Relaxed structures: SrPbNb2O6

In SrPbNb2O6, one Pb atom in 4 was replaced by Sb or Tl. All runs used one cell of 40 atoms, in which the atoms and the lattice relaxed.

Sb substituting for Pb in SrPbNb2O6 (Fm-3m), 1 in 4, relaxed in r2SCAN (doubtful: the cell's symmetry or starting geometry may have kept it from a lower structure):
{"group": "Pm-3m", "cell": {"a": 8.095}, "sites": [["Nb", "8g", 0.2496, 0.2496, 0.2496], ["O", "12i", 0, 0.2482, 0.2482], ["O", "12j", 0.2406, 0.2406, 0.5], ["Pb", "3d", 0, 0, 0.5], ["Sb", "1b", 0.5, 0.5, 0.5], ["Sr", "1a", 0, 0, 0], ["Sr", "3c", 0, 0.5, 0.5]]}

Sb substituting for Pb in SrPbNb2O6 (Fm-3m), 1 in 4, relaxed in PBEsol (doubtful: the cell's symmetry or starting geometry may have kept it from a lower structure):
{"group": "Pm-3m", "cell": {"a": 8.054}, "sites": [["Nb", "8g", 0.2498, 0.2498, 0.2498], ["O", "12i", 0, 0.2488, 0.2488], ["O", "12j", 0.2436, 0.2436, 0.5], ["Pb", "3d", 0, 0, 0.5], ["Sb", "1b", 0.5, 0.5, 0.5], ["Sr", "1a", 0, 0, 0], ["Sr", "3c", 0, 0.5, 0.5]]}

Tl substituting for Pb in SrPbNb2O6 (Fm-3m), 1 in 4, relaxed in r2SCAN (doubtful: a reported test of magnetic order or of stability may not show what is said of it):
{"group": "Pm-3m", "cell": {"a": 8.092}, "sites": [["Nb", "8g", 0.2499, 0.2499, 0.2499], ["O", "12i", 0, 0.2489, 0.2489], ["O", "12j", 0.2448, 0.2448, 0.5], ["Pb", "3d", 0, 0, 0.5], ["Sr", "1a", 0, 0, 0], ["Sr", "3c", 0, 0.5, 0.5], ["Tl", "1b", 0.5, 0.5, 0.5]]}

Tl substituting for Pb in SrPbNb2O6 (Fm-3m), 1 in 4, relaxed in PBEsol (doubtful: a reported test of magnetic order or of stability may not show what is said of it):
{"group": "Pm-3m", "cell": {"a": 8.053}, "sites": [["Nb", "8g", 0.2499, 0.2499, 0.2499], ["O", "12i", 0, 0.249, 0.249], ["O", "12j", 0.245, 0.245, 0.5], ["Pb", "3d", 0, 0, 0.5], ["Sr", "1a", 0, 0, 0], ["Sr", "3c", 0, 0.5, 0.5], ["Tl", "1b", 0.5, 0.5, 0.5]]}
